Crystal record: Ca2ZnSO6 (R-3)

This crystal was built from Ca2ZnTeO6 (R3) by replacing Te by W, then replacing W by S.

How was it computed?
The geometry is from PBEsol (VASP, 520 eV cutoff) under symmetry constraints. Values from the hybrid HSE06 (VASP) and the machine-learned potential MACE-MPA-0 follow a separate relaxation.

Computing times, on virtual CPUs of a shared Intel Xeon server
Method | k-points | One run
PBEsol (VASP) | 6×6×6 | 93 s on 1 CPU
r2SCAN (VASP) | 6×6×6 | 1.9 min on 4 CPUs
mTASK (VASP) | 6×6×6 | 24 min on 2 CPUs
DD-RSH-CAM (VASP) | 3×3×3 | 2.8 min on 4 CPUs
HSE06 (VASP) | 3×3×3 | 92 s on 16 CPUs
RPA@r2SCAN (VASP) | n/a | 46 min on 16 CPUs
MACE-MPA-0 | n/a | under 1 s on 1 CPU
One run is the wall time to compute the 10-atom cell from scratch, at fixed geometry with those k-points, plus any analysis of its bands, orbitals and charges, which differs between methods. One run of DD-RSH-CAM (VASP) leaves out the run for its permittivity. Semilocal runs correct the energies, forces and stresses of HSE06 (VASP) for a coarse k-mesh, and a single run's time leaves them out. The RPA's time for a cell covers about twenty starts of its program, on the primitive cell and several k-meshes, which count as one run.

The formation energy's elemental references include the S8 molecule. The HSE06 k-mesh is coarse, which can put its gap about 0.05 eV off.

What does the calculation predict?
Property | Method and value
Band gap (eV) | PBEsol gives 2.09, HSE06 gives 3.96
Formation energy (eV/atom) | PBEsol gives −2.012, HSE06 gives −1.958
Volume per atom (Å³) | PBEsol gives 10.06, HSE06 gives 10.08, MACE-MPA-0 gives 10.48
Mean static permittivity | PBEsol gives 20.5
Bulk modulus (GPa) | PBEsol gives 160, MACE-MPA-0 gives 143

In PBEsol the gap is indirect; the valence edge is mainly O p; the conduction edge is mainly O p, Zn s and S s. The hybrid DD-RSH-CAM in the program VASP disagrees on the band gap, giving 5.31 eV.

What is known of its stability?
At 0 K, PBEsol finds no imaginary vibration at the zone centre. The RPA's numerical error is about 5 meV per atom in a crystal with a clear gap and 15 in one without, or at times three times that, so it doesn't resolve smaller differences. In RPA@r2SCAN (VASP), at the PBEsol geometry and so with some strain energy, this crystal's formation energy from the elements is −2.073 eV/atom.

Where are the atoms?
The crystal is trigonal (R-3). Its primitive cell in fractional coordinates:
a, b, c = 5.164, 5.164, 5.164 Å; α, β, γ = 61.49°, 61.49°, 61.49°
O 0.9846 0.1076 0.4859
O 0.1076 0.4859 0.9846
O 0.4859 0.9846 0.1076
O 0.4326 0.0543 0.5556
O 0.0543 0.5556 0.4326
O 0.5556 0.4326 0.0543
Ca 0.022 0.022 0.022
Ca 0.5182 0.5182 0.5182
Zn 0.7701 0.7701 0.7701
S 0.2701 0.2701 0.2701